Trigonal In3Ga4Sb7 from first principles

In3Ga4Sb7 was derived from In3Ga4P7 (R3m; itself made from GaP by substitution) by replacing P by Sb.

Method
The geometry is from PBEsol (VASP, 520 eV cutoff) under symmetry constraints. Values from the machine-learned potential PET-OMAD-S follow a separate relaxation.

Computing times, on virtual CPUs of a shared server
Method | k-points | One run
PBEsol (VASP) | 6×6×6 | 6.5 min on 12 CPUs
TPSS (VASP) | 6×6×6 | 24 min on 12 CPUs
PET-OMAD-S | n/a | under 1 s on 1 CPU
One run is the wall time to compute the 14-atom cell from scratch, at fixed geometry with those k-points, plus any analysis of its bands, orbitals and charges, which differs between methods.

Structure
The crystal is trigonal (R3m). Its primitive cell in extended XYZ format, in Å:
14
Lattice="-2.2271 -3.8574 0 -4.4541 0 0 2.2271 1.2858 -25.4162" pbc="T T T"
Sb -4.454 -2.572 -22.694
Sb 0 0 -18.838
Sb -2.227 -1.286 -15.371
Sb -4.454 -2.572 -11.91
Sb 0 0 -8.451
Sb -2.227 -1.286 -4.606
Sb -4.454 -2.572 -0.743
Ga -4.454 -2.572 -25.338
Ga -2.227 -1.286 -18.025
Ga -4.454 -2.572 -14.567
Ga 0 0 -11.104
In 0 0 -21.652
In -2.227 -1.286 -7.412
In -4.454 -2.572 -3.558

In has 4 Sb at 2.77 to 2.82 Å; Ga has 4 Sb at 2.64 to 2.70 Å.

Stability
At 0 K, PET-OMAD-S finds no imaginary vibration in a supercell of 56 atoms.

Properties
Property | PBEsol | PET-OMAD-S
Formation energy (eV/atom) | −0.075 | −0.085
Volume per atom (Å³) | 31.19 | 31.12
Bulk modulus (GPa) | n/a | 44

It has no band gap in PBEsol.